Relaxed structures: SnSi3

In SnSi3, one Si atom in 24 (next to 4 Si) was replaced by In or Sb. All runs used one cell of 32 atoms, in which the atoms and the lattice relaxed.

SnSi3 (P-6m2), relaxed in PBE (VASP):
{"group": "P-6m2", "cell": {"a": 4.054, "c": 13.439}, "sites": [["Si", "2g", 0, 0, 0.089], ["Si", "2g", 0, 0, 0.4126], ["Si", "2h", "1/3", "2/3", 0.1417], ["Sn", "2h", "1/3", "2/3", 0.3371]]}

In substituting for Si (next to 4 Si) in SnSi3 (P-6m2), 1 in 24, relaxed in PBE (VASP):
{"group": "P3m1", "cell": {"a": 8.136, "c": 13.578}, "sites": [["In", "1a", 0, 0, 0.9098], ["Si", "1a", 0, 0, 0.0996], ["Si", "1a", 0, 0, 0.4148], ["Si", "1a", 0, 0, 0.5885], ["Si", "1c", "2/3", "1/3", 0.1388], ["Si", "1c", "2/3", "1/3", 0.8595], ["Si", "3d", 0.0021, 0.501, 0.0876], ["Si", "3d", 0.0055, 0.5028, 0.9093], ["Si", "3d", 0.1668, 0.3336, 0.1454], ["Si", "3d", 0.1742, 0.3485, 0.8545], ["Si", "3d", 0.5015, 0.003, 0.5852], ["Si", "3d", 0.5016, 0.0033, 0.4134], ["Sn", "1c", "2/3", "1/3", 0.3334], ["Sn", "1c", "2/3", "1/3", 0.6652], ["Sn", "3d", 0.1678, 0.3357, 0.3389], ["Sn", "3d", 0.1692, 0.3384, 0.6625]]}

In substituting for Si (next to 4 Si) in SnSi3 (P-6m2), 1 in 24, relaxed in r2SCAN (VASP):
{"group": "P3m1", "cell": {"a": 8.085, "c": 13.513}, "sites": [["In", "1a", 0, 0, 0.9101], ["Si", "1a", 0, 0, 0.0995], ["Si", "1a", 0, 0, 0.4149], ["Si", "1a", 0, 0, 0.5882], ["Si", "1c", "2/3", "1/3", 0.1393], ["Si", "1c", "2/3", "1/3", 0.859], ["Si", "3d", 0.002, 0.501, 0.0876], ["Si", "3d", 0.0053, 0.5027, 0.9093], ["Si", "3d", 0.1668, 0.3336, 0.1454], ["Si", "3d", 0.1741, 0.3481, 0.8543], ["Si", "3d", 0.5014, 0.0027, 0.5851], ["Si", "3d", 0.5016, 0.0031, 0.4137], ["Sn", "1c", "2/3", "1/3", 0.3335], ["Sn", "1c", "2/3", "1/3", 0.6651], ["Sn", "3d", 0.1678, 0.3356, 0.3388], ["Sn", "3d", 0.169, 0.3381, 0.6627]]}

Sb substituting for Si (next to 4 Si) in SnSi3 (P-6m2), 1 in 24, relaxed in PBE (VASP):
{"group": "P3m1", "cell": {"a": 8.183, "c": 13.437}, "sites": [["Sb", "1a", 0, 0, 0.9073], ["Si", "1a", 0, 0, 0.1016], ["Si", "1a", 0, 0, 0.4145], ["Si", "1a", 0, 0, 0.5912], ["Si", "1c", "2/3", "1/3", 0.1393], ["Si", "1c", "2/3", "1/3", 0.8597], ["Si", "3d", 0.0004, 0.5002, 0.0904], ["Si", "3d", 0.1679, 0.3358, 0.1431], ["Si", "3d", 0.1811, 0.3623, 0.8543], ["Si", "3d", 0.5007, 0.0013, 0.9129], ["Si", "3d", 0.5009, 0.0018, 0.4109], ["Si", "3d", 0.5016, 0.0032, 0.5859], ["Sn", "1c", "2/3", "1/3", 0.3351], ["Sn", "1c", "2/3", "1/3", 0.6636], ["Sn", "3d", 0.1665, 0.3329, 0.3392], ["Sn", "3d", 0.169, 0.3381, 0.6593]]}

Sb substituting for Si (next to 4 Si) in SnSi3 (P-6m2), 1 in 24, relaxed in r2SCAN (VASP):
{"group": "P3m1", "cell": {"a": 8.138, "c": 13.371}, "sites": [["Sb", "1a", 0, 0, 0.9074], ["Si", "1a", 0, 0, 0.1014], ["Si", "1a", 0, 0, 0.4144], ["Si", "1a", 0, 0, 0.5909], ["Si", "1c", "2/3", "1/3", 0.1399], ["Si", "1c", "2/3", "1/3", 0.859], ["Si", "3d", 0.0004, 0.5002, 0.0903], ["Si", "3d", 0.1679, 0.3358, 0.1435], ["Si", "3d", 0.1807, 0.3614, 0.854], ["Si", "3d", 0.5005, 0.0011, 0.9126], ["Si", "3d", 0.5009, 0.0017, 0.411], ["Si", "3d", 0.5015, 0.0029, 0.5859], ["Sn", "1c", "2/3", "1/3", 0.3355], ["Sn", "1c", "2/3", "1/3", 0.6631], ["Sn", "3d", 0.1665, 0.3331, 0.3394], ["Sn", "3d", 0.1689, 0.3377, 0.6592]]}
